Relaxed structures: Li2NbBiSe6

In Li2NbBiSe6, every Bi atom was replaced by Sb or Ta. Each began in the structure of Li2NbBiSe6, and the atoms and the lattice relaxed within its symmetry.

Li2NbTaSe6 (R-3), held on the lattice of Li2NbBiSe6, relaxed in PBEsol (VASP):
{"group": "R-3", "cell": {"a": 6.323, "c": 19.251}, "sites": [["Li", "6c", 0, 0, 0.1762], ["Nb", "3b", 0, 0, 0.5], ["Se", "18f", 0.0024, 0.3585, 0.2513], ["Ta", "3a", 0, 0, 0]]}
